Orthorhombic AuCoSn2 from first principles

This crystal was modelled from AuCuSn2 (Pmma; itself made from SnCu by substitution) by replacing Cu by Co.

Structure relaxed by PBEsol in the program GPAW. Relaxed separately: the machine-learned potential PET-OMat-S.

Computing times, on virtual CPUs of a shared server
Method | k-points | One run
PBEsol (GPAW) | 7×8×5 | 2.1 min on 6 CPUs
PET-OMat-S | n/a | under 1 s on 1 CPU
One run is the wall time to compute the 8-atom cell from scratch, at fixed geometry with those k-points, plus any analysis of its bands, orbitals and charges, which differs between methods.

The density of states is a broadened average over interpolated bands, and can be 20% or more from the value at the Fermi level itself. The properties listed below are for a state with no moment on Co.

The crystal is orthorhombic (Pmma). Its primitive cell in JSON:
{"lattice_angstrom": [[5.3521, 0.0, 0.0], [0.0, 3.9743, 0.0], [0.0, 0.0, 7.2227]], "species": ["Co", "Co", "Sn", "Sn", "Sn", "Sn", "Au", "Au"], "fractional": [[0.0, 0.5, 0.5], [0.5, 0.5, 0.5], [0.75, 0.0, 0.3672], [0.25, 0.5, 0.2058], [0.75, 0.5, 0.7942], [0.25, 0.0, 0.6328], [0.0, 0.0, 0.0], [0.5, 0.0, 0.0]]}

Method | Formation energy (eV/atom) | Volume per atom (Å³) | Bulk modulus (GPa) | Density of states at E_F (states/eV per atom)
PBEsol | −0.166 | 19.20 | n/a | 0.50
PET-OMat-S | −0.113 | 20.25 | 90 | n/a

It has no band gap in PBEsol, and the states at the Fermi level are mainly Co d.

At 0 K, PET-OMat-S finds no imaginary vibration in a supercell of 32 atoms.